Relaxed structures: Li2NbBiO6

In Li2NbBiO6, every Bi atom was replaced by As, Sb or Ta. Each began in the structure of Li2NbBiO6, and the atoms and the lattice relaxed within its symmetry.

Li2NbSbO6 (R-3), held on the lattice of Li2NbBiO6, relaxed in PBE (VASP):
{"group": "R-3", "cell": {"a": 5.266, "c": 14.465}, "sites": [["Li", "6c", 0, 0, 0.2835], ["Nb", "3a", 0, 0, 0], ["O", "18f", 0.0063, 0.3899, 0.254], ["Sb", "3b", 0, 0, 0.5]]}
